Orthorhombic RuOS from first principles

RuOS was derived from IrOS (Cmmm; itself made from IrO2 by substitution) by replacing Ir by Ru.

How was it computed?
We optimised the atoms and lattice with plane-wave PBE in Quantum ESPRESSO, keeping the symmetry. We then ran MS2 (VASP) on the result. For comparison we relaxed it with the machine-learned potential MACE-MPA-0.

Computing times, on virtual CPUs of a shared server
Method | k-points | One run
PBE (Quantum ESPRESSO) | 8×8×11 | 95 s on 8 CPUs
MS2 (VASP) | 8×8×11 | not given
MACE-MPA-0 | n/a | under 1 s on 1 CPU
One run is the wall time to compute the 6-atom cell from scratch, at fixed geometry with those k-points, plus any analysis of its bands, orbitals and charges, which differs between methods.

A machine-learned potential finds that this structure, once disturbed, distorts and gains at least 54 meV per atom. The density of states is a broadened average over interpolated bands, and can be 20% or more from the value at the Fermi level itself. The formation energy's elemental references include the S8 molecule.

Where are the atoms?
{"space_group": "Cmmm (No. 65)", "abc_angstrom": [6.346, 7.814, 3.341], "angles": [90, 90, 90], "sites": [["O", "4h", 0.1871, 0, 0.5], ["S", "4i", 0, 0.2957, 0], ["Ru", "2c", 0, 0.5, 0.5], ["Ru", "2a", 0, 0, 0]]}

What does the calculation predict?
Formation energy (eV/atom): PBE gives −0.513, MACE-MPA-0 gives −0.516
Volume per atom (Å³): PBE gives 13.81, MACE-MPA-0 gives 13.89
Density of states at E_F (states/eV per atom): PBE gives 0.68, MS2 gives 0.48

It has no band gap in PBE. Local-orbital vdW-DF-C09 in the program SIESTA disagrees on the formation energy, giving −0.900 eV/atom.

What is known of its stability?
At 0 K, MACE-MPA-0 finds it unstable, with imaginary vibration at the zone centre (down to 106i cm⁻¹).